Relaxed structures: YAl4BN6

In YAl4BN6, every Y atom was replaced by Sc or In. Each began in the structure of YAl4BN6, and the atoms and the lattice relaxed within its symmetry.

ScAl4BN6 (P3m1), held on the lattice of YAl4BN6, relaxed in PBE (VASP):
{"group": "P3m1", "cell": {"a": 3.147, "c": 15.4}, "sites": [["Al", "1a", 0, 0, 0.8442], ["Al", "1c", "2/3", "1/3", 0.0111], ["Al", "1c", "2/3", "1/3", 0.3098], ["Al", "1c", "2/3", "1/3", 0.6773], ["B", "1a", 0, 0, 0.1728], ["N", "1a", 0, 0, 0.2718], ["N", "1a", 0, 0, 0.6349], ["N", "1a", 0, 0, 0.9698], ["N", "1c", "2/3", "1/3", 0.1379], ["N", "1c", "2/3", "1/3", 0.4345], ["N", "1c", "2/3", "1/3", 0.8029], ["Sc", "1a", 0, 0, 0.4928]]}
